Computed properties of Au2NiGa (I4/mmm)

Au2NiGa was derived from Pt2NiGa (I4/mmm) by replacing Pt by Au.

Method
PBEsol: plane-wave DFT (our DFT code), gave the structure
HSE06: hybrid DFT (our DFT code), at the PBEsol geometry
SevenNet-l3i5: machine-learned potential, relaxed for itself
HSE03: hybrid DFT (our DFT code), at the PBEsol geometry

Computing times, on virtual CPUs of a shared AMD EPYC server
Method | k-points | One run
PBEsol (our DFT code) | 12×12×12 | 31 s on 1 CPU
r2SCAN (GPAW) | 12×12×12 | not given
rMGGAC (VASP) | 12×12×12 | not given
HSE06 (our DFT code) | 11×11×11 | 44 s on 8 CPUs
HSE03 (our DFT code) | 11×11×11 | 59 s on 8 CPUs
SevenNet-l3i5 | n/a | under 1 s on 1 CPU
PBEsol+DMFT (w2dynamics) | 16×16×16 | not given
One run is the wall time to compute the 4-atom cell from scratch, at fixed geometry with those k-points, plus any analysis of its bands, orbitals and charges, which differs between methods. DMFT's k-points and times are for primitive cells, which can have fewer atoms, and one run covers its bands and all the iterations of its loop.

A machine-learned potential finds that this structure, once disturbed, distorts and gains at least 48 meV per atom. The properties listed below are for a state with no moment on Ni. HSE06 tends to make a metal's bands too wide and its moments too large, so a GGA is often nearer to measurement. HSE03 tends to make a metal's bands too wide and its moments too large, so a GGA is often nearer to measurement. HSE03 is the screened hybrid HSE with about the range that was first printed for it, which is shorter than HSE06's. The density of states is a broadened average over interpolated bands, and can be 20% or more from the value at the Fermi level itself.

Properties
Property | Method and value
Formation energy (eV/atom) | PBEsol gives −0.094, SevenNet-l3i5 gives −0.105
Volume per atom (Å³) | PBEsol gives 14.68, SevenNet-l3i5 gives 15.79
Bulk modulus (GPa) | PBEsol gives 169, SevenNet-l3i5 gives 134
Density of states within 0.4 eV of E_F (states/eV per atom) | PBEsol gives 0.51, HSE06 gives 0.34, HSE03 gives 0.36
Shear modulus (GPa) | PBEsol gives 24, SevenNet-l3i5 gives 15
Debye temperature from elasticity (K) | PBEsol gives 178, SevenNet-l3i5 gives 141

It has no band gap in PBEsol. It has none in HSE06 or HSE03 either. Dynamical mean-field theory (PBEsol+DMFT in w2dynamics; U = 8.5 eV and J = 0.93 eV on Ni d) describes the paramagnet at 600 K. Such results depend on U and J. The paramagnet is a Fermi liquid. It has a mass enhancement of 1.5 and no large unscreened d moment.

Stability
At 0 K, PBEsol finds no imaginary vibration at the zone centre, though SevenNet-l3i5 finds it unstable, with imaginary vibration in a supercell of 32 atoms (down to 52i cm⁻¹).

Structure
data_Au2NiGa
_symmetry_space_group_name_H-M 'I4/mmm'
_symmetry_Int_Tables_number 139
_cell_length_a 4.135
_cell_length_b 4.135
_cell_length_c 6.865
_cell_angle_alpha 90
_cell_angle_beta 90
_cell_angle_gamma 90
loop_
_atom_site_label
_atom_site_fract_x
_atom_site_fract_y
_atom_site_fract_z
Ni1 0 0 0
Ga1 0 0 0.5
Au1 0 0.5 0.25